Relaxed structures: Cs2SrCdAs2

In Cs2SrCdAs2, one Cs atom in 8 was replaced by Rb or Ra. All runs used one cell of 24 atoms, in which the atoms and the lattice relaxed.

Cs2SrCdAs2 (P-4m2), relaxed in PBEsol+SOC (our DFT code):
{"group": "P-4m2", "cell": {"a": 4.939, "c": 8.425}, "sites": [["As", "2g", 0, 0.5, 0.8061], ["Cd", "1b", 0.5, 0.5, 0], ["Cs", "2g", 0, 0.5, 0.3605], ["Sr", "1a", 0, 0, 0]]}

Cs2SrCdAs2 (P-4m2), relaxed in r2SCAN+D3(BJ) (our DFT code):
{"group": "P-4m2", "cell": {"a": 4.976, "c": 8.483}, "sites": [["As", "2g", 0, 0.5, 0.8072], ["Cd", "1b", 0.5, 0.5, 0], ["Cs", "2g", 0, 0.5, 0.3624], ["Sr", "1a", 0, 0, 0]]}

Cs2SrCdAs2 (P-4m2), relaxed in TM (VASP):
{"group": "P-4m2", "cell": {"a": 4.959, "c": 8.458}, "sites": [["As", "2g", 0, 0.5, 0.8058], ["Cd", "1b", 0.5, 0.5, 0], ["Cs", "2g", 0, 0.5, 0.3608], ["Sr", "1a", 0, 0, 0]]}

Cs2SrCdAs2 (P-4m2), relaxed in revPBE0 (our DFT code):
{"group": "P-4m2", "cell": {"a": 5.066, "c": 8.716}, "sites": [["As", "2g", 0, 0.5, 0.8119], ["Cd", "1b", 0.5, 0.5, 0], ["Cs", "2g", 0, 0.5, 0.3598], ["Sr", "1a", 0, 0, 0]]}

Cs2SrCdAs2 (P-4m2), relaxed in optB88-vdW (CP2K):
{"group": "P-4m2", "cell": {"a": 5.044, "c": 8.652}, "sites": [["As", "2g", 0, 0.5, 0.8059], ["Cd", "1b", 0.5, 0.5, 0], ["Cs", "2g", 0, 0.5, 0.3623], ["Sr", "1a", 0, 0, 0]]}

Rb substituting for Cs in Cs2SrCdAs2 (P-4m2), 1 in 8, relaxed in r2SCAN (our DFT code):
24
Lattice="10.0168 0 0 0 -10.0279 0 -5.0084 -5.014 -8.5227" pbc="T T T"
Sr 5.008 -15.035 -8.519
Cd -2.504 -12.535 -8.512
Cd 2.504 -12.535 -8.512
Sr 0 -10.023 -8.519
Sr 5.008 -10.035 -8.519
Sr 0 -5.018 -8.519
As -2.508 -10.045 -6.879
As 2.508 -10.045 -6.879
As -2.508 -4.997 -6.879
As 2.508 -4.997 -6.879
Rb 5.008 -12.535 -5.526
Cs 0 -12.535 -5.427
Cs 0 -7.521 -5.43
Cs 5.008 -7.521 -5.432
Cs 2.509 -10.029 -3.087
Cs 7.508 -10.029 -3.087
Cs 2.509 -5.013 -3.087
Cs 7.508 -5.013 -3.087
As 5.008 -2.507 -1.657
As 0 -7.521 -1.633
As 5.008 -7.521 -1.62
As 0 -2.507 -1.619
Cd 2.489 -2.507 -0.005
Cd 7.528 -2.507 -0.005

Rb substituting for Cs in Cs2SrCdAs2 (P-4m2), 1 in 8, relaxed in PBEsol (VASP):
24
Lattice="9.8747 0 0 0 -9.8835 0 -4.9373 -4.9418 -8.4046" pbc="T T T"
Sr 4.937 -14.82 -8.402
Cd -2.47 -12.354 -8.396
Cd 2.47 -12.354 -8.396
Sr 0 -9.881 -8.401
Sr 4.937 -9.888 -8.402
Sr 0 -4.944 -8.401
As -2.472 -9.898 -6.759
As 2.472 -9.898 -6.759
As -2.472 -4.927 -6.759
As 2.472 -4.927 -6.759
Cs 0 -12.354 -5.363
Rb 4.937 -12.354 -5.448
Cs 0 -7.413 -5.364
Cs 4.937 -7.413 -5.367
Cs 2.473 -9.885 -3.035
Cs 7.401 -9.885 -3.035
Cs 2.473 -4.94 -3.035
Cs 7.401 -4.94 -3.035
As 4.937 -2.471 -1.656
As 0 -7.413 -1.635
As 4.937 -7.413 -1.625
As 0 -2.471 -1.626
Cd 2.456 -2.471 -0.004
Cd 7.418 -2.471 -0.004

Rb substituting for Cs in Cs2SrCdAs2 (P-4m2), 1 in 8, relaxed in PBEsol+SOC (our DFT code):
24
Lattice="9.8644 0 0 0 -9.8727 0 -4.9322 -4.9364 -8.3886" pbc="T T T"
Sr 4.932 -14.805 -8.386
Cd -2.468 -12.341 -8.38
Cd 2.468 -12.341 -8.38
Sr 0 -9.87 -8.384
Sr 4.932 -9.877 -8.386
Sr 0 -4.939 -8.384
As -2.469 -9.886 -6.748
As 2.469 -9.886 -6.748
As -2.469 -4.923 -6.748
As 2.469 -4.923 -6.748
Cs 0 -12.341 -5.354
Rb 4.932 -12.341 -5.438
Cs 0 -7.405 -5.354
Cs 4.932 -7.405 -5.358
Cs 2.471 -9.874 -3.028
Cs 7.393 -9.874 -3.028
Cs 2.471 -4.935 -3.028
Cs 7.393 -4.935 -3.028
As 0 -7.405 -1.631
As 4.932 -7.405 -1.622
As 0 -2.468 -1.622
As 4.932 -2.468 -1.649
Cd 2.454 -2.468 -0.004
Cd 7.41 -2.468 -0.004

Rb substituting for Cs in Cs2SrCdAs2 (P-4m2), 1 in 8, relaxed in r2SCAN+D3(BJ) (our DFT code):
24
Lattice="9.9344 0 0 0 -9.9457 0 -4.9672 -4.9729 -8.4445" pbc="T T T"
Sr 4.967 -14.913 -8.442
Cd -2.484 -12.432 -8.434
Cd 2.484 -12.432 -8.434
Sr 4.967 -9.951 -8.442
Sr 0 -9.941 -8.44
Sr 0 -4.978 -8.44
As -2.488 -9.962 -6.8
As 2.488 -9.962 -6.8
As -2.488 -4.957 -6.8
As 2.488 -4.957 -6.8
Rb 4.967 -12.432 -5.47
Cs 0 -12.432 -5.37
Cs 0 -7.459 -5.372
Cs 4.967 -7.459 -5.375
Cs 2.49 -9.947 -3.065
Cs 7.445 -9.947 -3.065
Cs 2.49 -4.971 -3.065
Cs 7.445 -4.971 -3.065
As 4.967 -2.486 -1.66
As 0 -7.459 -1.632
As 4.967 -7.459 -1.619
As 0 -2.486 -1.622
Cd 2.47 -2.486 -0.005
Cd 7.465 -2.486 -0.005

Rb substituting for Cs in Cs2SrCdAs2 (P-4m2), 1 in 8, relaxed in TM (VASP):
24
Lattice="9.9019 0 0 0 -9.9106 0 -4.9509 -4.9553 -8.4246" pbc="T T T"
Sr 4.951 -14.861 -8.422
Cd -2.476 -12.388 -8.416
Cd 2.476 -12.388 -8.416
Sr 0 -9.906 -8.42
Sr 4.951 -9.916 -8.422
Sr 0 -4.96 -8.42
As -2.48 -9.927 -6.773
As 2.48 -9.927 -6.773
As -2.48 -4.939 -6.773
As 2.48 -4.939 -6.773
Rb 4.951 -12.388 -5.47
Cs 0 -12.388 -5.373
Cs 0 -7.433 -5.375
Cs 4.951 -7.433 -5.377
Cs 2.48 -9.912 -3.043
Cs 7.422 -9.912 -3.043
Cs 2.48 -4.954 -3.043
Cs 7.422 -4.954 -3.043
As 4.951 -2.478 -1.665
As 0 -7.433 -1.64
As 4.951 -7.433 -1.628
As 0 -2.478 -1.629
Cd 2.462 -2.478 -0.004
Cd 7.44 -2.478 -0.004

Rb substituting for Cs in Cs2SrCdAs2 (P-4m2), 1 in 8, relaxed in revPBE0 (our DFT code):
24
Lattice="10.1144 0 0 0 -10.128 0 -5.0572 -5.064 -8.6692" pbc="T T T"
Sr 5.057 -15.185 -8.667
Cd -2.528 -12.66 -8.66
Cd 2.528 -12.66 -8.66
Sr 0 -10.126 -8.663
Sr 5.057 -10.135 -8.667
Sr 0 -5.066 -8.663
As -2.534 -10.143 -7.022
As 2.534 -10.143 -7.022
As -2.534 -5.049 -7.022
As 2.534 -5.049 -7.022
Rb 5.057 -12.66 -5.634
Cs 0 -12.66 -5.535
Cs 0 -7.596 -5.535
Cs 5.057 -7.596 -5.539
Cs 2.538 -10.132 -3.129
Cs 7.577 -10.132 -3.129
Cs 2.538 -5.06 -3.129
Cs 7.577 -5.06 -3.129
As 5.057 -2.532 -1.652
As 0 -7.596 -1.637
As 5.057 -7.596 -1.624
As 0 -2.532 -1.624
Cd 2.514 -2.532 -0.003
Cd 7.6 -2.532 -0.003

Rb substituting for Cs in Cs2SrCdAs2 (P-4m2), 1 in 8, relaxed in HSE06 (our DFT code):
24
Lattice="10.0283 0 0 0 -10.0411 0 -5.0142 -5.0205 -8.559" pbc="T T T"
Sr 5.014 -15.056 -8.557
Sr 0 -10.038 -8.553
Sr 5.014 -10.047 -8.557
Sr 0 -5.023 -8.553
Cd -2.507 -12.551 -8.55
Cd 2.507 -12.551 -8.55
As -2.511 -10.055 -6.918
As 2.511 -10.055 -6.918
As -2.511 -5.007 -6.918
As 2.511 -5.007 -6.918
Rb 5.014 -12.551 -5.559
Cs 0 -12.551 -5.459
Cs 0 -7.531 -5.459
Cs 5.014 -7.531 -5.463
Cs 2.516 -10.044 -3.093
Cs 7.513 -10.044 -3.093
Cs 2.516 -5.017 -3.093
Cs 7.513 -5.017 -3.093
As 0 -7.531 -1.63
As 5.014 -7.531 -1.617
As 0 -2.51 -1.619
As 5.014 -2.51 -1.648
Cd 2.494 -2.51 -0.003
Cd 7.535 -2.51 -0.003

Rb substituting for Cs in Cs2SrCdAs2 (P-4m2), 1 in 8, relaxed in optB88-vdW (CP2K):
24
Lattice="10.0678 0 0 0 -10.0778 0 -5.0339 -5.0389 -8.6106" pbc="T T T"
Sr 5.034 -15.109 -8.607
Cd -2.518 -12.597 -8.603
Cd 2.518 -12.597 -8.603
Sr 0 -10.074 -8.606
Sr 5.034 -10.085 -8.607
Sr 0 -5.043 -8.606
As -2.523 -10.097 -6.923
As 2.523 -10.097 -6.923
As -2.523 -5.02 -6.923
As 2.523 -5.02 -6.923
Rb 5.034 -12.597 -5.579
Cs 0 -12.597 -5.474
Cs 0 -7.558 -5.479
Cs 5.034 -7.558 -5.479
Cs 2.524 -10.081 -3.126
Cs 7.544 -10.081 -3.126
Cs 2.524 -5.036 -3.126
Cs 7.544 -5.036 -3.126
As 0 -7.558 -1.677
As 5.034 -7.558 -1.66
As 0 -2.519 -1.663
As 5.034 -2.519 -1.707
Cd 2.502 -2.519 -0.002
Cd 7.565 -2.519 -0.002

Ra substituting for Cs in Cs2SrCdAs2 (P-4m2), 1 in 8, relaxed in r2SCAN (our DFT code):
24
Lattice="9.9238 0 0 0 -10.2155 0 -4.9619 -5.1077 -8.514" pbc="T T T"
Cd -2.451 -12.769 -8.456
Cd 2.451 -12.769 -8.456
Sr 0 -10.175 -8.472
Sr 0 -5.148 -8.472
As -2.537 -10.375 -6.815
As 2.537 -10.375 -6.815
As -2.537 -4.948 -6.815
As 2.537 -4.948 -6.815
Ra 4.962 -12.769 -5.594
Cs 4.962 -7.662 -5.498
Cs 0 -7.662 -5.438
Cs 0 -12.769 -5.348
Cs 2.482 -10.139 -3.068
Cs 7.442 -10.139 -3.068
Cs 2.482 -5.184 -3.068
Cs 7.442 -5.184 -3.068
As 4.962 -2.554 -1.766
As 0 -7.662 -1.608
As 0 -2.554 -1.639
As 4.962 -7.662 -1.531
Sr 0 -10.227 -0.064
Sr 0 -5.096 -0.064
Cd 2.45 -2.554 -0.115
Cd 7.474 -2.554 -0.115

Ra substituting for Cs in Cs2SrCdAs2 (P-4m2), 1 in 8, relaxed in PBEsol (VASP):
24
Lattice="9.7887 0 0 0 -10.0358 0 -4.8943 -5.0179 -8.3882" pbc="T T T"
Sr 0 -9.99 -8.357
Sr 0 -5.064 -8.357
Cd -2.422 -12.545 -8.348
Cd 2.422 -12.545 -8.348
As -2.501 -10.167 -6.7
As 2.501 -10.167 -6.7
As -2.501 -4.887 -6.7
As 2.501 -4.887 -6.7
Ra 4.894 -12.545 -5.518
Cs 0 -7.527 -5.351
Cs 4.894 -7.527 -5.389
Cs 0 -12.545 -5.293
Cs 2.445 -9.99 -3.016
Cs 7.344 -9.99 -3.016
Cs 2.445 -5.064 -3.016
Cs 7.344 -5.064 -3.016
As 4.894 -2.509 -1.764
As 0 -7.527 -1.615
As 0 -2.509 -1.645
As 4.894 -7.527 -1.541
Sr 0 -10.049 -0.064
Sr 0 -5.005 -0.064
Cd 2.415 -2.509 -0.069
Cd 7.374 -2.509 -0.069

Ra substituting for Cs in Cs2SrCdAs2 (P-4m2), 1 in 8, relaxed in PBEsol+SOC (our DFT code):
24
Lattice="9.7714 0 0 0 -10.0244 0 -4.8857 -5.0122 -8.3799" pbc="T T T"
Cd -2.421 -12.53 -8.338
Cd 2.421 -12.53 -8.338
Sr 0 -9.981 -8.344
Sr 0 -5.056 -8.344
As -2.498 -10.159 -6.693
As 2.498 -10.159 -6.693
As -2.498 -4.878 -6.693
As 2.498 -4.878 -6.693
Ra 4.886 -12.53 -5.512
Cs 4.886 -7.518 -5.394
Cs 0 -12.53 -5.284
Cs 0 -7.518 -5.347
Cs 2.444 -9.973 -3.013
Cs 7.327 -9.973 -3.013
Cs 2.444 -5.064 -3.013
Cs 7.327 -5.064 -3.013
As 4.886 -2.506 -1.758
As 0 -7.518 -1.611
As 0 -2.506 -1.645
As 4.886 -7.518 -1.535
Sr 0 -10.039 -0.066
Sr 0 -4.998 -0.066
Cd 2.412 -2.506 -0.074
Cd 7.36 -2.506 -0.074

Ra substituting for Cs in Cs2SrCdAs2 (P-4m2), 1 in 8, relaxed in r2SCAN+D3(BJ) (our DFT code):
24
Lattice="9.8459 0 0 0 -10.1172 0 -4.9229 -5.0586 -8.4332" pbc="T T T"
Cd -2.435 -12.647 -8.385
Cd 2.435 -12.647 -8.385
Sr 0 -10.072 -8.398
Sr 0 -5.104 -8.398
As -2.515 -10.262 -6.74
As 2.515 -10.262 -6.74
As -2.515 -4.914 -6.74
As 2.515 -4.914 -6.74
Ra 4.923 -12.647 -5.52
Cs 0 -7.588 -5.377
Cs 4.923 -7.588 -5.421
Cs 0 -12.647 -5.301
Cs 2.458 -10.053 -3.044
Cs 7.388 -10.053 -3.044
Cs 2.458 -5.123 -3.044
Cs 7.388 -5.123 -3.044
As 4.923 -2.529 -1.772
As 0 -7.588 -1.608
As 0 -2.529 -1.646
As 4.923 -7.588 -1.536
Sr 0 -10.133 -0.065
Sr 0 -5.043 -0.065
Cd 2.43 -2.529 -0.092
Cd 7.416 -2.529 -0.092

Ra substituting for Cs in Cs2SrCdAs2 (P-4m2), 1 in 8, relaxed in TM (VASP):
24
Lattice="9.8095 0 0 0 -10.0627 0 -4.9047 -5.0313 -8.413" pbc="T T T"
Cd -2.432 -12.578 -8.372
Cd 2.432 -12.578 -8.372
Sr 0 -10.016 -8.383
Sr 0 -5.078 -8.383
As -2.503 -10.187 -6.72
As 2.503 -10.187 -6.72
As -2.503 -4.907 -6.72
As 2.503 -4.907 -6.72
Ra 4.905 -12.578 -5.531
Cs 0 -7.547 -5.367
Cs 4.905 -7.547 -5.405
Cs 0 -12.578 -5.311
Cs 2.449 -10.01 -3.025
Cs 7.361 -10.01 -3.025
Cs 2.449 -5.084 -3.025
Cs 7.361 -5.084 -3.025
As 4.905 -2.516 -1.772
As 0 -2.516 -1.657
As 0 -7.547 -1.611
As 4.905 -7.547 -1.545
Sr 0 -10.081 -0.065
Sr 0 -5.013 -0.065
Cd 2.42 -2.516 -0.068
Cd 7.39 -2.516 -0.068

Ra substituting for Cs in Cs2SrCdAs2 (P-4m2), 1 in 8, relaxed in HSE06 (our DFT code):
24
Lattice="9.9755 0 0 0 -10.2093 0 -4.9877 -5.1047 -8.5685" pbc="T T T"
Cd -2.463 -12.762 -8.513
Cd 2.463 -12.762 -8.513
Sr 0 -10.178 -8.518
Sr 0 -5.136 -8.518
As -2.558 -10.361 -6.871
As 2.558 -10.361 -6.871
As -2.558 -4.953 -6.871
As 2.558 -4.953 -6.871
Ra 4.988 -12.762 -5.706
Cs 4.988 -7.657 -5.559
Cs 0 -7.657 -5.484
Cs 0 -12.762 -5.408
Cs 2.505 -10.15 -3.076
Cs 7.47 -10.15 -3.076
Cs 2.505 -5.164 -3.076
Cs 7.47 -5.164 -3.076
As 4.988 -2.552 -1.736
As 0 -7.657 -1.603
As 0 -2.552 -1.626
As 4.988 -7.657 -1.53
Sr 0 -10.225 -0.067
Sr 0 -5.089 -0.067
Cd 2.47 -2.552 -0.094
Cd 7.506 -2.552 -0.094
